Relaxed structures: MgAl2O4

In MgAl2O4, one Al atom in 12 was replaced by Ti, In or Hg. All runs used one cell of 42 atoms, in which the atoms and the lattice relaxed.

MgAl2O4 (Cmcm), relaxed in r2SCAN+D3(BJ)-ATM:
{"group": "Cmcm", "cell": {"a": 2.769, "b": 9.149, "c": 9.35}, "sites": [["Al", "8f", 0, 0.3656, 0.0731], ["Mg", "4c", 0, 0.1115, 0.25], ["O", "4a", 0, 0, 0], ["O", "4c", 0, 0.4518, 0.25], ["O", "8f", 0, 0.27, 0.6102]]}

Ti substituting for Al in MgAl2O4 (Cmcm), 1 in 12, spin-polarized, relaxed in HSE06:
42
Lattice="4.184 -4.6032 -0.0085 -4.184 -4.6032 -0.0085 0 -0.0173 -9.4059" pbc="T T T"
O 1.395 -4.635 -9.405
Al 0.015 -5.872 -8.747
Al 2.775 -5.872 -8.747
Ti -2.789 -5.806 -8.683
O -1.32 -7.165 -8.373
O 1.395 -7.123 -8.402
O -0.075 -2.561 -8.365
O -0.013 -5.074 -7.069
O 2.802 -5.074 -7.069
Mg 1.395 -3.629 -7.09
Mg -0.021 -8.16 -7.024
O -2.789 -4.999 -6.965
Mg -1.374 -3.557 -7.015
O -1.399 -7.085 -5.738
O 1.395 -7.082 -5.744
O 0.004 -2.482 -5.73
Al 0 -5.84 -5.394
Al 2.789 -5.84 -5.394
Al -2.789 -5.855 -5.347
O -1.388 -4.604 -4.7
O 1.395 -4.606 -4.724
O 4.177 -4.604 -4.7
Al -2.789 -3.363 -4.021
Al -0.002 -3.368 -4.019
Al 2.791 -3.368 -4.019
O 0.002 -6.728 -3.687
O -1.397 -2.125 -3.678
O 1.395 -2.126 -3.667
Mg -1.385 -5.621 -2.351
Mg 1.395 -5.621 -2.378
O -2.789 -4.168 -2.366
O 0.006 -4.165 -2.376
O 2.783 -4.165 -2.376
Mg -0.01 -1.018 -2.343
O 0.003 -6.724 -1.065
O 1.395 -2.179 -1.065
O -1.397 -2.121 -1.057
Al -2.789 -3.354 -0.719
Al -0.005 -3.383 -0.705
Al 2.794 -3.383 -0.705
O -1.327 -4.591 -0.079
O 4.116 -4.591 -0.079

Ti substituting for Al in MgAl2O4 (Cmcm), 1 in 12, spin-polarized, relaxed in PBEsol:
42
Lattice="4.1996 -4.6163 -0.0075 -4.1996 -4.6163 -0.0075 0 -0.0152 -9.4267" pbc="T T T"
O 1.4 -4.641 -9.425
Al 0.01 -5.883 -8.762
Al 2.79 -5.883 -8.762
Ti -2.8 -5.814 -8.706
O -1.33 -7.18 -8.39
O 1.4 -7.144 -8.412
O -0.07 -2.564 -8.382
O -0.012 -5.083 -7.083
O 2.812 -5.083 -7.083
Mg 1.4 -3.623 -7.116
Mg -0.019 -8.183 -7.041
O -2.8 -5.023 -6.987
Mg -1.38 -3.567 -7.034
O -1.404 -7.109 -5.753
O 1.4 -7.108 -5.759
O 0.004 -2.492 -5.746
Al -2.8 -5.874 -5.358
Al 0.001 -5.856 -5.406
Al 2.799 -5.856 -5.406
O -1.395 -4.618 -4.711
O 1.4 -4.619 -4.731
O 4.195 -4.618 -4.711
Al -2.8 -3.374 -4.027
Al -0.001 -3.379 -4.027
Al 2.801 -3.379 -4.027
O 0.001 -6.744 -3.69
O -1.401 -2.127 -3.683
O 1.4 -2.129 -3.67
Mg -1.39 -5.64 -2.356
Mg 1.4 -5.641 -2.376
O -2.8 -4.181 -2.368
O 0.006 -4.178 -2.379
O 2.794 -4.178 -2.379
Mg -0.009 -1.024 -2.349
O 0.003 -6.741 -1.066
O 1.4 -2.177 -1.071
O -1.403 -2.124 -1.059
Al -2.8 -3.371 -0.712
Al -0.002 -3.39 -0.706
Al 2.802 -3.39 -0.706
O -1.329 -4.605 -0.074
O 4.128 -4.605 -0.074

Ti substituting for Al in MgAl2O4 (Cmcm), 1 in 12, spin-polarized, relaxed in r2SCAN:
42
Lattice="4.189 -4.6084 -0.008 -4.189 -4.6084 -0.008 0 -0.0164 -9.4188" pbc="T T T"
O 1.396 -4.639 -9.418
Al 0.013 -5.876 -8.757
Al 2.78 -5.876 -8.757
Ti -2.793 -5.808 -8.691
O -1.32 -7.173 -8.384
O 1.396 -7.13 -8.411
O -0.076 -2.564 -8.376
O -0.013 -5.077 -7.078
O 2.806 -5.077 -7.078
Mg 1.396 -3.624 -7.106
Mg -0.021 -8.165 -7.032
O -2.793 -5.004 -6.973
Mg -1.376 -3.557 -7.024
O 1.396 -7.089 -5.752
O -1.401 -7.092 -5.746
O 0.004 -2.483 -5.738
Al -2.793 -5.862 -5.352
Al 0 -5.845 -5.402
Al 2.792 -5.845 -5.402
O -1.39 -4.609 -4.707
O 1.396 -4.611 -4.73
O 4.183 -4.609 -4.707
Al -2.793 -3.367 -4.024
Al -0.002 -3.372 -4.024
Al 2.794 -3.372 -4.024
O 0.002 -6.736 -3.691
O -1.398 -2.128 -3.682
O 1.396 -2.129 -3.67
Mg -1.387 -5.631 -2.351
Mg 1.396 -5.632 -2.379
O -2.793 -4.174 -2.368
O 0.006 -4.171 -2.379
O 2.786 -4.171 -2.379
Mg -0.01 -1.022 -2.343
O 0.003 -6.733 -1.066
O 1.396 -2.181 -1.069
O -1.399 -2.125 -1.058
Al -2.793 -3.361 -0.718
Al -0.003 -3.387 -0.707
Al 2.796 -3.387 -0.707
O -1.325 -4.597 -0.081
O 4.117 -4.597 -0.081

Ti substituting for Al in MgAl2O4 (Cmcm), 1 in 12, spin-polarized, relaxed in r2SCAN+D3(BJ)-ATM:
42
Lattice="4.1791 -4.5978 -0.0077 -4.1791 -4.5978 -0.0077 0 -0.0157 -9.3963" pbc="T T T"
O 1.393 -4.627 -9.396
Al 0.013 -5.861 -8.736
Al 2.773 -5.861 -8.736
Ti -2.786 -5.794 -8.669
O -1.318 -7.158 -8.362
O 1.393 -7.115 -8.388
O -0.076 -2.56 -8.354
O -0.013 -5.064 -7.061
O 2.799 -5.064 -7.061
Mg 1.393 -3.614 -7.086
Mg -0.02 -8.145 -7.015
O -2.786 -4.991 -6.954
Mg -1.373 -3.547 -7.007
O -1.398 -7.076 -5.734
O 1.393 -7.074 -5.739
O 0.005 -2.478 -5.726
Al 0 -5.831 -5.389
Al 2.786 -5.831 -5.389
Al -2.786 -5.847 -5.338
O -1.387 -4.598 -4.695
O 1.393 -4.599 -4.719
O 4.173 -4.598 -4.695
Al -2.786 -3.36 -4.015
Al -0.001 -3.365 -4.014
Al 2.788 -3.365 -4.014
O 0.002 -6.719 -3.68
O -1.395 -2.121 -3.672
O 1.393 -2.122 -3.659
Mg 1.393 -5.621 -2.371
O -2.786 -4.165 -2.363
O 0.007 -4.162 -2.374
O 2.779 -4.162 -2.374
Mg -1.384 -5.62 -2.346
Mg -0.01 -1.022 -2.338
O 0.003 -6.716 -1.064
O 1.393 -2.175 -1.069
O -1.396 -2.119 -1.057
Al -2.786 -3.356 -0.715
Al -0.003 -3.379 -0.706
Al 2.789 -3.379 -0.706
O -1.322 -4.586 -0.081
O 4.108 -4.586 -0.081

In substituting for Al in MgAl2O4 (Cmcm), 1 in 12, relaxed in HSE06:
42
Lattice="4.2043 -4.6289 -0.0182 -4.2043 -4.6289 -0.0182 0 -0.037 -9.4547" pbc="T T T"
Al 0.039 -5.934 -8.824
Al 2.764 -5.934 -8.824
In -2.803 -5.886 -8.671
O 1.401 -7.189 -8.481
O -1.267 -7.274 -8.438
O -0.134 -2.645 -8.42
O -0.028 -5.134 -7.128
O 2.831 -5.134 -7.128
Mg -0.023 -8.198 -7.048
Mg 1.401 -3.732 -7.013
Mg -1.378 -3.569 -7.03
O -2.803 -4.939 -6.894
O -1.412 -7.122 -5.781
O 1.401 -7.104 -5.777
O 0.011 -2.494 -5.763
Al -2.803 -5.877 -5.357
Al -0.007 -5.878 -5.429
Al 2.81 -5.878 -5.429
O 1.401 -4.62 -4.804
O -1.379 -4.628 -4.715
O 4.182 -4.628 -4.715
Al -2.803 -3.375 -4.052
Al -0.005 -3.384 -4.044
Al 2.808 -3.384 -4.044
O 0.002 -6.767 -3.727
O -1.404 -2.139 -3.709
O 1.401 -2.144 -3.697
Mg 1.401 -5.654 -2.401
Mg -1.391 -5.643 -2.36
O -2.803 -4.189 -2.402
O 0.014 -4.197 -2.414
O 2.789 -4.197 -2.414
Mg -0.01 -1.014 -2.342
O 0.006 -6.769 -1.102
O 1.401 -2.236 -1.111
O -1.408 -2.14 -1.084
Al -2.803 -3.366 -0.759
Al -0.006 -3.413 -0.737
Al 2.809 -3.413 -0.737
O -1.318 -4.624 -0.15
O 4.121 -4.624 -0.15
O 1.401 -4.668 -0.026

In substituting for Al in MgAl2O4 (Cmcm), 1 in 12, relaxed in PBEsol:
42
Lattice="4.2206 -4.6464 -0.0166 -4.2206 -4.6464 -0.0166 0 -0.0338 -9.4758" pbc="T T T"
Al 0.037 -5.953 -8.841
Al 2.777 -5.953 -8.841
In -2.814 -5.906 -8.685
O -1.273 -7.307 -8.452
O 1.407 -7.218 -8.492
O -0.134 -2.66 -8.435
Mg -0.023 -8.227 -7.058
O -0.03 -5.151 -7.143
O 2.844 -5.151 -7.143
Mg 1.407 -3.738 -7.05
Mg -1.384 -3.58 -7.042
O -2.814 -4.952 -6.906
O -1.418 -7.15 -5.794
O 1.407 -7.132 -5.79
O 0.011 -2.504 -5.777
Al -2.814 -5.901 -5.367
Al -0.007 -5.896 -5.44
Al 2.82 -5.896 -5.44
O 1.407 -4.635 -4.811
O -1.384 -4.643 -4.724
O 4.198 -4.643 -4.724
Al -2.814 -3.387 -4.059
Al -0.004 -3.396 -4.051
Al 2.818 -3.396 -4.051
O 0.001 -6.787 -3.729
O -1.408 -2.141 -3.713
O 1.407 -2.146 -3.698
Mg -1.397 -5.664 -2.364
Mg 1.407 -5.677 -2.404
O -2.814 -4.204 -2.407
O 0.015 -4.212 -2.417
O 2.799 -4.212 -2.417
Mg -0.01 -1.017 -2.347
O 0.006 -6.791 -1.103
O 1.407 -2.237 -1.116
O -1.413 -2.145 -1.086
Al -2.814 -3.383 -0.756
Al -0.004 -3.424 -0.739
Al 2.818 -3.424 -0.739
O -1.323 -4.643 -0.152
O 4.137 -4.643 -0.152
O 1.407 -4.682 -0.022

In substituting for Al in MgAl2O4 (Cmcm), 1 in 12, relaxed in r2SCAN:
42
Lattice="4.209 -4.6349 -0.0178 -4.209 -4.6349 -0.0178 0 -0.0362 -9.4676" pbc="T T T"
Al 0.038 -5.941 -8.834
Al 2.768 -5.941 -8.834
In -2.806 -5.891 -8.681
O 1.403 -7.198 -8.489
O -1.268 -7.285 -8.447
O -0.135 -2.65 -8.43
Mg -0.022 -8.206 -7.055
O -0.028 -5.139 -7.137
O 2.834 -5.139 -7.137
Mg 1.403 -3.729 -7.034
Mg -1.38 -3.571 -7.037
O -2.806 -4.942 -6.9
O -1.414 -7.13 -5.789
O 1.403 -7.112 -5.785
O 0.011 -2.495 -5.771
Al -2.806 -5.885 -5.364
Al -0.007 -5.883 -5.437
Al 2.813 -5.883 -5.437
O 1.403 -4.625 -4.808
O -1.38 -4.633 -4.721
O 4.186 -4.633 -4.721
Al -2.806 -3.38 -4.056
Al -0.005 -3.389 -4.048
Al 2.811 -3.389 -4.048
O 0.002 -6.776 -3.73
O -1.405 -2.141 -3.712
O 1.403 -2.146 -3.7
Mg -1.393 -5.653 -2.363
Mg 1.403 -5.664 -2.405
O -2.806 -4.195 -2.405
O 0.014 -4.203 -2.417
O 2.792 -4.203 -2.417
Mg -0.01 -1.018 -2.345
O 0.006 -6.778 -1.103
O 1.403 -2.238 -1.114
O -1.409 -2.143 -1.085
Al -2.806 -3.372 -0.76
Al -0.005 -3.418 -0.74
Al 2.811 -3.418 -0.74
O -1.318 -4.63 -0.152
O 4.124 -4.63 -0.152
O 1.403 -4.674 -0.025

In substituting for Al in MgAl2O4 (Cmcm), 1 in 12, relaxed in r2SCAN+D3(BJ)-ATM:
42
Lattice="4.199 -4.6244 -0.0174 -4.199 -4.6244 -0.0174 0 -0.0355 -9.445" pbc="T T T"
Al 0.038 -5.926 -8.813
Al 2.762 -5.926 -8.813
In -2.799 -5.876 -8.659
O 1.4 -7.183 -8.466
O -1.267 -7.27 -8.425
O -0.133 -2.646 -8.408
O -0.029 -5.126 -7.121
O 2.828 -5.126 -7.121
Mg -0.022 -8.185 -7.037
Mg 1.4 -3.717 -7.022
Mg -1.378 -3.56 -7.019
O -2.799 -4.929 -6.882
O -1.41 -7.115 -5.776
O 1.4 -7.096 -5.772
O 0.011 -2.49 -5.759
Al -2.799 -5.871 -5.35
Al -0.007 -5.868 -5.423
Al 2.806 -5.868 -5.423
O 1.4 -4.614 -4.796
O -1.377 -4.622 -4.709
O 4.176 -4.622 -4.709
Al -2.799 -3.373 -4.046
Al -0.005 -3.382 -4.038
Al 2.804 -3.382 -4.038
O 0.002 -6.759 -3.719
O -1.401 -2.134 -3.702
O 1.4 -2.14 -3.689
Mg 1.4 -5.654 -2.4
Mg -1.39 -5.642 -2.357
O -2.799 -4.186 -2.399
O 0.014 -4.194 -2.411
O 2.785 -4.194 -2.411
Mg -0.01 -1.018 -2.34
O 0.006 -6.762 -1.1
O 1.4 -2.231 -1.113
O -1.406 -2.138 -1.083
Al -2.799 -3.367 -0.757
Al -0.005 -3.41 -0.738
Al 2.804 -3.41 -0.738
O -1.315 -4.62 -0.151
O 4.115 -4.62 -0.151
O 1.4 -4.662 -0.024

Hg substituting for Al in MgAl2O4 (Cmcm), 1 in 12, spin-polarized, relaxed in HSE06:
42
Lattice="4.2308 -4.6427 -0.0017 -4.2308 -4.6427 -0.0017 0 -0.0038 -9.4454" pbc="T T T"
Al 0.037 -5.932 -8.815
Al 2.784 -5.932 -8.815
Hg -2.821 -5.915 -8.56
O 1.41 -7.193 -8.463
O -1.192 -7.333 -8.416
O -0.219 -2.69 -8.414
O -0.039 -5.134 -7.111
O 2.86 -5.134 -7.111
Mg -0.025 -8.197 -6.996
Mg 1.41 -3.742 -7.011
Mg -1.386 -3.555 -6.994
O -2.821 -4.905 -6.812
O 1.41 -7.1 -5.751
O -1.429 -7.111 -5.743
O 0.019 -2.469 -5.741
Al -0.007 -5.865 -5.404
Al 2.827 -5.865 -5.404
Al -2.821 -5.884 -5.29
O 1.41 -4.604 -4.805
O -0.028 -9.255 -4.698
O -1.383 -4.612 -4.696
Al -2.821 -3.351 -4.038
Al -0.006 -3.362 -4.027
Al 2.827 -3.362 -4.027
O 0.004 -6.759 -3.706
O -1.414 -2.116 -3.704
O 1.41 -2.126 -3.652
Mg 1.41 -5.662 -2.356
O -2.821 -4.188 -2.407
O 0.04 -4.175 -2.408
O 2.781 -4.175 -2.408
Mg -1.377 -5.604 -2.3
Mg -0.033 -0.961 -2.298
O 0.013 -6.791 -1.095
O -1.423 -2.148 -1.093
O 1.41 -2.242 -1.047
Al -2.821 -3.404 -0.742
Al -0.027 -3.43 -0.717
Al 2.847 -3.43 -0.717
O -1.298 -4.656 -0.229
O 4.119 -4.656 -0.229
O 1.41 -4.686 -0.008

Hg substituting for Al in MgAl2O4 (Cmcm), 1 in 12, spin-polarized, relaxed in PBEsol:
42
Lattice="4.2433 -4.6594 -0.0016 -4.2433 -4.6594 -0.0016 0 -0.0035 -9.4726" pbc="T T T"
O 1.414 -4.702 -9.472
Al 0.03 -5.954 -8.839
Al 2.799 -5.954 -8.839
Hg -2.829 -5.919 -8.57
O 1.414 -7.224 -8.48
O -1.199 -7.372 -8.437
O -0.215 -2.713 -8.436
O -0.041 -5.153 -7.133
O 2.87 -5.153 -7.133
Mg 1.414 -3.745 -7.094
Mg -0.026 -8.222 -7.008
Mg -1.388 -3.563 -7.007
O -2.829 -4.91 -6.814
O -1.433 -7.139 -5.761
O 1.414 -7.127 -5.767
O 0.018 -2.479 -5.76
Al -0.005 -5.881 -5.419
Al 2.834 -5.881 -5.419
Al -2.829 -5.912 -5.305
O 1.414 -4.622 -4.81
O -0.028 -9.287 -4.71
O -1.386 -4.628 -4.708
Al -2.829 -3.366 -4.048
Al -0.005 -3.377 -4.039
Al 2.834 -3.377 -4.039
O 0.003 -6.78 -3.712
O -1.417 -2.121 -3.71
O 1.414 -2.132 -3.656
Mg 1.414 -5.689 -2.369
O -2.829 -4.205 -2.414
O 0.041 -4.193 -2.414
O 2.788 -4.193 -2.414
Mg -1.385 -5.632 -2.304
Mg -0.029 -0.973 -2.303
O 0.014 -6.813 -1.097
O -1.428 -2.154 -1.095
O 1.414 -2.242 -1.06
Al -2.829 -3.423 -0.741
Al -0.018 -3.437 -0.723
Al 2.847 -3.437 -0.723
O -1.299 -4.674 -0.237
O 4.128 -4.674 -0.237

Hg substituting for Al in MgAl2O4 (Cmcm), 1 in 12, spin-polarized, relaxed in r2SCAN:
42
Lattice="4.2337 -4.6484 -0.0032 -4.2337 -4.6484 -0.0032 0 -0.0069 -9.4664" pbc="T T T"
Al 0.033 -5.943 -8.837
Al 2.789 -5.943 -8.837
Hg -2.822 -5.909 -8.565
O 1.411 -7.207 -8.482
O -1.193 -7.353 -8.438
O -0.219 -2.705 -8.435
O -0.041 -5.143 -7.13
O 2.864 -5.143 -7.13
Mg 1.411 -3.742 -7.07
Mg -0.027 -8.202 -7.008
Mg -1.385 -3.554 -7.004
O -2.822 -4.897 -6.807
O -1.43 -7.12 -5.759
O 1.411 -7.107 -5.764
O 0.018 -2.471 -5.756
Al -0.006 -5.87 -5.418
Al 2.828 -5.87 -5.418
Al -2.822 -5.898 -5.303
O 1.411 -4.612 -4.813
O -1.381 -4.618 -4.706
O 4.204 -4.618 -4.706
Al -2.822 -3.359 -4.046
Al -0.006 -3.37 -4.037
Al 2.829 -3.37 -4.037
O 0.003 -6.77 -3.715
O -1.415 -2.121 -3.712
O 1.411 -2.132 -3.661
Mg 1.411 -5.676 -2.372
O -2.822 -4.195 -2.413
O 0.04 -4.184 -2.415
O 2.782 -4.184 -2.415
Mg -1.381 -5.619 -2.3
Mg -0.031 -0.97 -2.297
O 0.014 -6.801 -1.099
O -1.425 -2.153 -1.096
O 1.411 -2.246 -1.061
Al -2.822 -3.412 -0.746
Al -0.021 -3.432 -0.724
Al 2.844 -3.432 -0.724
O -1.295 -4.662 -0.237
O 4.117 -4.662 -0.237
O 1.411 -4.691 -0.004

Hg substituting for Al in MgAl2O4 (Cmcm), 1 in 12, spin-polarized, relaxed in r2SCAN+D3(BJ)-ATM:
42
Lattice="4.2229 -4.6383 -0.0029 -4.2229 -4.6383 -0.0029 0 -0.0061 -9.4451" pbc="T T T"
Al 0.033 -5.929 -8.816
Al 2.783 -5.929 -8.816
O 1.408 -7.192 -8.459
Hg -2.815 -5.893 -8.543
O -1.191 -7.338 -8.417
O -0.216 -2.7 -8.414
O -0.042 -5.13 -7.115
O 2.857 -5.13 -7.115
Mg 1.408 -3.728 -7.054
Mg -0.026 -8.181 -6.991
Mg -1.382 -3.543 -6.988
O -2.815 -4.884 -6.789
O 1.408 -7.092 -5.752
O -1.426 -7.104 -5.748
O 0.018 -2.466 -5.745
Al -0.006 -5.855 -5.405
Al 2.821 -5.855 -5.405
Al -2.815 -5.883 -5.289
O 1.408 -4.6 -4.803
O -1.378 -4.608 -4.695
O 4.193 -4.608 -4.695
Al -2.815 -3.352 -4.037
Al -0.006 -3.363 -4.028
Al 2.822 -3.363 -4.028
O 0.004 -6.754 -3.704
O -1.412 -2.115 -3.701
O 1.408 -2.126 -3.65
Mg 1.408 -5.666 -2.363
O -2.815 -4.187 -2.408
O 0.039 -4.176 -2.409
O 2.776 -4.176 -2.409
Mg -1.378 -5.609 -2.296
Mg -0.03 -0.971 -2.293
O 0.014 -6.786 -1.096
O 1.408 -2.239 -1.062
O -1.421 -2.148 -1.093
Al -2.815 -3.407 -0.743
Al -0.02 -3.425 -0.723
Al 2.836 -3.425 -0.723
O -1.293 -4.653 -0.236
O 4.108 -4.653 -0.236
O 1.408 -4.681 -0.007
